Computed properties of RhCu3 (Pmmm)

RhCu3 was derived from AuCu3 (Pmmm) by replacing Au by Rh.

How was it computed?
We optimised the atoms and lattice with plane-wave r2SCAN in our DFT code, keeping the symmetry. For comparison we relaxed it with PBEsol (our DFT code).

Computing times, on virtual CPUs of a shared Intel Xeon server
Method | k-points | One run
r2SCAN (our DFT code) | 15×11×8 | 1.9 min on 1 CPU
PBEsol (our DFT code) | 15×11×8 | 74 s on 1 CPU
SCAN+rVV10 (VASP) | 15×11×8 | not given
SCAN (GPAW) | 15×11×8 | not given
HSE06 (our DFT code) | 12×9×7 | 90 s on 4 CPUs
PBEsol+DMFT (w2dynamics) | 18×14×10 | not given
One run is the wall time to compute the 4-atom cell from scratch, at fixed geometry with those k-points, plus any analysis of its bands, orbitals and charges, which differs between methods. DMFT's k-points and times are for primitive cells, which can have fewer atoms, and one run covers its bands and all the iterations of its loop.

The plasma energy is the unscreened one, from the bands' slopes on the Fermi surface, which was sampled on a fine grid of its own, and not on the k-mesh. It is not the plasmon's energy, which is shifted by transitions between bands. Among metals that have been measured, Drude fits to optical data mostly come within 10% of such values for simple and noble metals. They are up to about 40% lower for transition metals and their compounds, and lower still for strongly correlated ones. The mean over directions is a root mean square. The resistivity is only the part that phonons cause in a perfect, ordered crystal, by the Boltzmann equation with harmonic phonons and no thermal expansion. In tests, half of 74 compounds measured 1.1 to 2 times r2SCAN's value, or 1.2 to 2.1 times PBEsol's, in part from their defects. A quarter measured more, carbides often several times as much, and a few about a third less than was computed. The mean over directions is the inverse of the mean conductivity, and is near a polycrystal's value.

Where are the atoms?
The crystal is orthorhombic (Pmmm). Its primitive cell in extended XYZ format, in Å:
4
Lattice="2.5722 0 0 0 3.6046 0 0 0 5.2427" pbc="T T T"
Cu 0 0 0
Cu 1.286 1.802 1.264
Cu 1.286 1.802 3.978
Rh 0 0 2.621

What does the calculation predict?
Formation energy (eV/atom): r2SCAN gives 0.058, PBEsol gives 0.072
Volume per atom (Å³): r2SCAN gives 12.15, PBEsol gives 12.00
Resistivity from phonons at 300 K (mean over directions), in μΩ cm: r2SCAN gives 12.22, PBEsol gives 11.20
Drude plasma energy (mean over directions), in eV: r2SCAN gives 5.86, PBEsol gives 5.81

It has no band gap in r2SCAN, and the states at the Fermi level are mainly Rh d and Cu d. It has none in HSE06 either. Dynamical mean-field theory (PBEsol+DMFT in w2dynamics; U = 4.5 eV and J = 0.67 eV on Rh d) describes the paramagnet at 600 K. Such results depend on U and J. The paramagnet is a Fermi liquid. It has a mass enhancement of 1.2 and no large unscreened d moment.

What is known of its stability?
At 0 K, r2SCAN finds no imaginary vibration in a supercell of 160 atoms. In r2SCAN it is unstable against its elements.